Relaxed structures: Rb2CdSe2O6

In Rb2CdSe2O6, one Se atom in 6 was replaced by S, Sb or Bi. All runs used one cell of 33 atoms, in which the atoms and the lattice relaxed.

Rb2CdSe2O6 (R-3m), relaxed in r2SCAN+rVV10:
{"group": "R-3m", "cell": {"a": 5.725, "c": 19.49}, "sites": [["Cd", "3a", 0, 0, 0], ["O", "18h", 0.023, 0.5115, 0.2562], ["Rb", "6c", 0, 0, 0.1967], ["Se", "6c", 0, 0, 0.3735]]}

S substituting for Se in Rb2CdSe2O6 (R-3m), 1 in 6, relaxed in HSE06:
33
Lattice="2.8759 1.6604 6.6381 -5.7485 -3.3189 6.6362 -0.0014 -9.9561 -0.0009" pbc="T T T"
S -0.004 -6.639 0.853
O -0.005 -8.046 1.456
O -1.223 -5.936 1.456
Rb 0.018 -3.34 2.704
Rb -2.875 -4.979 3.927
Rb 0 0 3.928
O -2.861 -10.087 5.136
O -4.419 -7.39 5.136
O 1.315 -7.413 5.132
O -0.015 -5.111 5.132
O -4.188 -2.434 5.131
O -1.536 -2.428 5.144
O 1.547 -2.409 5.132
O -1.338 -7.409 5.15
Se -0.007 -6.641 5.849
Se -2.866 -1.663 5.849
Cd -2.91 -8.317 6.642
Cd 0.036 -3.338 6.629
Se -2.874 -4.978 7.421
Se 0.001 0.001 7.422
O -4.535 -9.255 8.094
O -1.348 -9.223 8.133
O 1.312 -9.154 8.127
O -2.914 -6.512 8.133
O -4.184 -4.173 8.127
O -1.524 -4.242 8.127
O 0.043 -1.536 8.127
Rb -2.884 -11.589 9.34
Rb -0.011 -6.643 9.344
Rb -2.869 -8.294 10.696
O -2.871 -3.434 11.782
Se -2.873 -4.969 12.486
Cd -2.874 -11.574 13.265

S substituting for Se in Rb2CdSe2O6 (R-3m), 1 in 6, relaxed in PBEsol:
33
Lattice="2.8547 1.6482 6.5406 -5.7078 -3.2954 6.5396 -0.0012 -9.8851 -0.0005" pbc="T T T"
S -0.002 -6.591 0.851
O -0.004 -8.01 1.471
O -1.232 -5.883 1.471
Rb 0.014 -3.309 2.661
Rb -0.001 -9.879 3.871
Rb -2.849 -4.946 3.871
O -2.84 -9.991 5.026
O -1.351 -7.369 5.044
O 1.324 -7.374 5.021
O -4.365 -7.348 5.026
O -0.017 -5.05 5.021
O -4.178 -2.432 5.019
O -1.503 -2.423 5.035
O 1.513 -2.401 5.019
Se -0.007 -6.594 5.76
Se -2.846 -1.652 5.758
Cd -2.893 -8.26 6.549
Cd 0.037 -3.315 6.534
Se -0.002 -9.883 7.317
Se -2.854 -4.945 7.317
O -4.484 -9.178 8.015
O 1.321 -9.073 8.042
O -1.49 -4.204 8.042
O -4.174 -4.128 8.042
O 0.046 -1.55 8.042
O -1.363 -9.147 8.052
O -2.896 -6.491 8.052
Rb -2.86 -11.513 9.201
Rb -0.012 -6.596 9.205
Rb -2.854 -8.238 10.534
O -2.85 -3.385 11.575
Se -2.854 -4.933 12.298
Cd -2.853 -11.49 13.073

S substituting for Se in Rb2CdSe2O6 (R-3m), 1 in 6, relaxed in r2SCAN:
33
Lattice="2.8627 1.6528 6.5689 -5.7235 -3.3045 6.5678 -0.0012 -9.9124 -0.0005" pbc="T T T"
S -0.002 -6.609 0.858
O -0.003 -8.022 1.469
O -1.226 -5.904 1.469
Rb 0.012 -3.313 2.685
Rb -0.001 -9.903 3.875
Rb -2.854 -4.961 3.875
O -2.849 -10.03 5.057
O -4.388 -7.364 5.057
O -1.344 -7.384 5.077
O 1.318 -7.388 5.053
O -0.016 -5.076 5.053
O -4.18 -2.432 5.05
O -1.518 -2.424 5.067
O 1.528 -2.403 5.051
Se -0.007 -6.612 5.784
Se -2.854 -1.656 5.781
Cd -2.902 -8.283 6.576
Cd 0.038 -3.324 6.562
Se -0.002 -9.911 7.35
Se -2.862 -4.959 7.35
O -4.504 -9.208 8.043
O -1.354 -9.174 8.077
O 1.317 -9.109 8.067
O -2.899 -6.498 8.077
O -4.178 -4.151 8.067
O -1.507 -4.217 8.067
O 0.04 -1.542 8.068
Rb -2.864 -11.549 9.252
Rb -0.012 -6.615 9.257
Rb -2.865 -8.262 10.553
O -2.858 -3.406 11.635
Se -2.861 -4.948 12.349
Cd -2.861 -11.521 13.13

S substituting for Se in Rb2CdSe2O6 (R-3m), 1 in 6, relaxed in r2SCAN+rVV10:
33
Lattice="2.8465 1.6434 6.486 -5.6933 -3.287 6.4862 -0.0009 -9.8593 0.0001" pbc="T T T"
S 0 -6.572 0.858
O -0.003 -7.984 1.47
O -1.224 -5.869 1.47
Rb 0.008 -3.293 2.653
Rb -0.001 -9.849 3.822
Rb -2.838 -4.936 3.822
O -2.834 -9.972 4.977
O 1.314 -7.352 4.972
O -4.361 -7.327 4.977
O -1.343 -7.348 4.999
O -0.018 -5.045 4.972
O -4.161 -2.423 4.969
O -1.505 -2.414 4.987
O 1.514 -2.392 4.969
Se -0.007 -6.577 5.706
Se -2.84 -1.648 5.703
Cd -2.888 -8.24 6.497
Cd 0.039 -3.307 6.481
Se -0.004 -9.857 7.264
Se -2.846 -4.934 7.264
O -4.474 -9.156 7.965
O -1.352 -9.121 7.996
O 1.315 -9.058 7.983
O -2.883 -6.469 7.996
O -1.495 -4.192 7.983
O -4.16 -4.127 7.983
O 0.038 -1.539 7.983
Rb -2.849 -11.492 9.14
Rb -0.01 -6.578 9.145
Rb -2.853 -8.22 10.406
O -2.843 -3.382 11.473
Se -2.847 -4.922 12.189
Cd -2.846 -11.458 12.967

Sb substituting for Se in Rb2CdSe2O6 (R-3m), 1 in 6, spin-polarized, relaxed in HSE06:
33
Lattice="2.9258 1.6892 6.6236 -5.848 -3.3763 6.6214 -0.0018 -10.128 -0.0011" pbc="T T T"
Sb -0.003 -6.753 0.879
O -0.003 -8.512 1.539
Rb -0.01 -3.328 2.722
Rb -2.943 -5.054 3.91
Rb 0 -0.021 3.911
O -4.275 -12.574 5.142
O -2.94 -10.269 5.135
O -4.516 -7.539 5.135
O -1.316 -7.511 5.097
O 1.35 -7.51 5.119
O 0.018 -5.203 5.119
O -1.607 -2.451 5.127
O 1.594 -2.477 5.144
Se -2.938 -11.807 5.839
Se 0.013 -6.744 5.817
Cd -2.865 -8.405 6.605
Cd -0.057 -3.344 6.62
Cd 2.923 1.623 6.621
Se -2.924 -5.063 7.393
Se 0.002 0.001 7.394
O -1.285 -9.284 8.093
O -4.326 -9.249 8.15
O -2.835 -6.598 8.093
O -4.292 -4.376 8.104
O -1.64 -4.227 8.101
O -0.087 -1.528 8.105
O 1.368 0.694 8.102
O 1.399 -4.185 8.162
Rb -0.028 -6.767 9.331
Rb -2.887 -1.719 9.344
Rb -2.898 -8.425 10.463
O -2.925 -3.541 11.749
Se -2.922 -5.079 12.463

Sb substituting for Se in Rb2CdSe2O6 (R-3m), 1 in 6, spin-polarized, relaxed in PBEsol:
33
Lattice="2.9016 1.6752 6.5305 -5.8065 -3.3524 6.5324 -0.0022 -10.0513 0.001" pbc="T T T"
Sb -0.007 -6.704 0.85
O -0.004 -8.467 1.552
Rb -0.009 -3.324 2.681
Rb -2.935 -5.01 3.865
Rb -0.001 -0.036 3.864
O -4.271 -12.489 5.046
O -2.917 -10.166 5.034
O -4.461 -7.493 5.034
O -1.329 -7.467 4.988
O 1.361 -7.466 5.019
O 0.017 -5.138 5.019
O 1.56 -2.477 5.044
O -1.577 -2.449 5.02
Se 0.01 -6.694 5.733
Se -2.917 -11.719 5.759
Cd -2.843 -8.341 6.511
Cd -0.061 -3.321 6.527
Cd 2.898 1.609 6.526
Se -2.906 -5.025 7.301
Se 0 -0.002 7.3
O -1.294 -9.193 8.017
O -2.806 -6.574 8.017
O -4.291 -4.341 8.031
O -1.615 -4.173 8.028
O -0.1 -1.544 8.03
O 1.383 0.69 8.027
O -4.281 -9.172 8.065
O 1.369 -4.145 8.082
Rb -0.017 -6.71 9.199
Rb -2.885 -1.697 9.212
Rb -2.867 -8.355 10.329
O -2.911 -3.492 11.551
Se -2.903 -5.042 12.29

Sb substituting for Se in Rb2CdSe2O6 (R-3m), 1 in 6, spin-polarized, relaxed in r2SCAN:
33
Lattice="2.9103 1.6803 6.5627 -5.8232 -3.362 6.5643 -0.0019 -10.0813 0.0008" pbc="T T T"
Sb -0.006 -6.724 0.863
O -0.003 -8.481 1.548
Rb -0.008 -3.333 2.704
Rb -2.944 -5.024 3.874
Rb -0.001 -0.037 3.873
O -1.323 -7.484 5.022
O -4.271 -12.521 5.079
O -2.926 -10.209 5.069
O -4.485 -7.509 5.069
O 1.354 -7.483 5.051
O 0.016 -5.166 5.051
O 1.574 -2.476 5.078
O -1.591 -2.45 5.055
Se -2.925 -11.754 5.785
Se 0.009 -6.715 5.758
Cd -2.851 -8.366 6.544
Cd -0.061 -3.331 6.559
Cd 2.906 1.614 6.558
Se -2.913 -5.04 7.338
Se 0 -0.002 7.337
O -1.295 -9.239 8.047
O -2.829 -6.582 8.047
O -4.301 -9.204 8.095
O -4.285 -4.346 8.06
O -1.62 -4.204 8.057
O 1.383 -4.162 8.111
O -0.084 -1.537 8.059
O 1.37 0.7 8.057
Rb -0.018 -6.73 9.255
Rb -2.892 -1.702 9.267
Rb -2.876 -8.38 10.373
O -2.919 -3.514 11.619
Se -2.912 -5.056 12.348

Sb substituting for Se in Rb2CdSe2O6 (R-3m), 1 in 6, spin-polarized, relaxed in r2SCAN+rVV10:
33
Lattice="2.8943 1.671 6.4854 -5.7903 -3.343 6.4864 -0.0017 -10.0251 0.0005" pbc="T T T"
Sb -0.006 -6.686 0.855
O -0.003 -8.439 1.547
Rb -0.006 -3.319 2.672
Rb -2.932 -4.992 3.829
Rb 0 -0.042 3.828
O -1.319 -7.444 4.942
O -4.254 -12.451 5.002
O -2.906 -10.146 4.992
O -4.452 -7.468 4.992
O 1.353 -7.443 4.974
O 0.018 -5.131 4.974
O 1.562 -2.469 5.001
O -1.579 -2.441 4.976
Se -2.908 -11.688 5.71
Se 0.01 -6.677 5.683
Cd -2.833 -8.318 6.463
Cd -0.061 -3.313 6.48
Cd 2.889 1.605 6.479
Se -2.897 -5.011 7.258
Se 0.001 -0.002 7.258
O -1.293 -9.186 7.969
O -4.273 -9.149 8.014
O -2.814 -6.55 7.969
O -4.266 -4.318 7.981
O -1.606 -4.178 7.981
O 1.372 -4.136 8.032
O -0.083 -1.535 7.981
O 1.368 0.699 7.98
Rb -0.015 -6.691 9.147
Rb -2.879 -1.688 9.158
Rb -2.857 -8.332 10.256
O -2.905 -3.489 11.462
Se -2.894 -5.027 12.195

Bi substituting for Se in Rb2CdSe2O6 (R-3m), 1 in 6, spin-polarized, relaxed in HSE06:
33
Lattice="2.9333 1.6935 6.6263 -5.881 -3.3954 6.6344 -0.005 -10.1692 0.004" pbc="T T T"
Cd -0.004 -0.103 0.014
Bi -0.015 -6.786 0.762
O -0.007 -8.615 1.554
Rb -0.025 -3.374 2.735
Rb -2.987 -5.062 3.921
Rb -0.003 -0.053 3.917
O -1.318 -7.538 5.098
O 1.355 -7.532 5.145
O 0.024 -5.227 5.145
O -1.632 -2.464 5.136
O -4.31 -12.614 5.176
O -2.967 -10.317 5.153
O -4.549 -7.578 5.153
O 1.604 -2.503 5.168
Se 0.007 -6.773 5.831
Se -2.961 -11.855 5.859
Cd -2.854 -8.426 6.611
Cd -0.098 -3.345 6.644
Se -2.946 -5.087 7.412
Se -0.004 -0.005 7.408
O -4.298 -9.259 8.148
O -1.263 -9.281 8.102
O -2.799 -6.62 8.102
O -4.337 -4.455 8.127
O -1.694 -4.208 8.121
O -0.152 -1.526 8.123
O 1.384 0.64 8.117
O 1.338 -4.171 8.181
Rb 0 -6.777 9.344
Rb -2.941 -1.727 9.366
Rb -2.884 -8.443 10.405
O -2.957 -3.573 11.766
Se -2.945 -5.11 12.486

Bi substituting for Se in Rb2CdSe2O6 (R-3m), 1 in 6, spin-polarized, relaxed in PBEsol:
33
Lattice="2.9066 1.6781 6.5308 -5.8416 -3.3726 6.5472 -0.0052 -10.0925 0.0082" pbc="T T T"
Cd -0.005 -0.1 0.014
Bi -0.023 -6.74 0.726
O -0.009 -8.568 1.572
Rb -0.026 -3.377 2.697
Rb -2.983 -5.018 3.877
Rb -0.007 -0.071 3.869
O -1.333 -7.496 4.99
O -1.605 -2.47 5.029
O -4.311 -12.523 5.089
O -2.939 -10.216 5.051
O -4.491 -7.527 5.051
O 1.365 -7.488 5.051
O 0.023 -5.163 5.051
O 1.572 -2.51 5.073
Se -2.938 -11.766 5.783
Se 0 -6.726 5.751
Cd -2.839 -8.366 6.517
Cd -0.101 -3.324 6.553
Se -2.931 -5.049 7.32
Se -0.007 -0.011 7.312
O -1.267 -9.182 8.022
O -2.76 -6.596 8.022
O -1.678 -4.146 8.048
O -0.179 -1.542 8.047
O 1.401 0.623 8.039
O -4.259 -9.185 8.06
O -4.343 -4.432 8.055
O 1.307 -4.135 8.103
Rb 0.011 -6.72 9.213
Rb -2.949 -1.703 9.236
Rb -2.855 -8.374 10.271
O -2.953 -3.525 11.568
Se -2.927 -5.073 12.314

Bi substituting for Se in Rb2CdSe2O6 (R-3m), 1 in 6, spin-polarized, relaxed in r2SCAN:
33
Lattice="2.9182 1.6848 6.5666 -5.8553 -3.3805 6.5773 -0.005 -10.122 0.0054" pbc="T T T"
Cd -0.005 -0.102 0.012
Bi -0.019 -6.757 0.733
O -0.007 -8.583 1.564
Rb -0.021 -3.378 2.717
Rb -2.985 -5.034 3.885
Rb -0.004 -0.065 3.88
O -1.323 -7.51 5.024
O -4.307 -12.558 5.115
O -2.951 -10.256 5.086
O -4.515 -7.547 5.086
O 1.361 -7.503 5.081
O 0.025 -5.189 5.081
O -1.616 -2.465 5.064
O 1.587 -2.505 5.104
Se -2.946 -11.801 5.805
Se 0.004 -6.744 5.775
Cd -2.842 -8.387 6.549
Cd -0.099 -3.331 6.584
Se -2.935 -5.062 7.357
Se -0.004 -0.008 7.351
O -4.274 -9.213 8.092
O -1.273 -9.237 8.054
O -2.793 -6.603 8.054
O -4.329 -4.422 8.083
O -1.673 -4.185 8.078
O 1.324 -4.148 8.131
O -0.147 -1.535 8.078
O 1.386 0.647 8.073
Rb 0.008 -6.742 9.269
Rb -2.944 -1.707 9.289
Rb -2.866 -8.401 10.32
O -2.951 -3.545 11.636
Se -2.932 -5.086 12.371

Bi substituting for Se in Rb2CdSe2O6 (R-3m), 1 in 6, spin-polarized, relaxed in r2SCAN+rVV10:
33
Lattice="2.9008 1.6748 6.4896 -5.823 -3.3619 6.5017 -0.0051 -10.0646 0.006" pbc="T T T"
Cd -0.006 -0.102 0.01
Bi -0.021 -6.72 0.724
O -0.007 -8.538 1.565
Rb -0.018 -3.366 2.689
Rb -2.972 -5.003 3.842
Rb -0.004 -0.07 3.836
O -1.319 -7.47 4.945
O -4.292 -12.486 5.041
O -2.933 -10.192 5.009
O -4.483 -7.506 5.009
O 1.36 -7.462 5.008
O 0.026 -5.153 5.008
O -1.606 -2.456 4.986
O 1.574 -2.499 5.029
Se -2.93 -11.733 5.731
Se 0.003 -6.706 5.703
Cd -2.826 -8.339 6.469
Cd -0.1 -3.313 6.506
Se -2.92 -5.032 7.279
Se -0.004 -0.01 7.273
O -4.248 -9.16 8.012
O -1.272 -9.183 7.976
O -2.779 -6.572 7.976
O -4.312 -4.395 8.008
O -1.659 -4.159 8.004
O -0.147 -1.534 8.002
O 1.383 0.645 7.997
O 1.313 -4.124 8.055
Rb -2.938 -11.756 9.19
Rb 0.007 -6.704 9.165
Rb -2.848 -8.352 10.21
O -2.939 -3.522 11.481
Se -2.916 -5.058 12.221
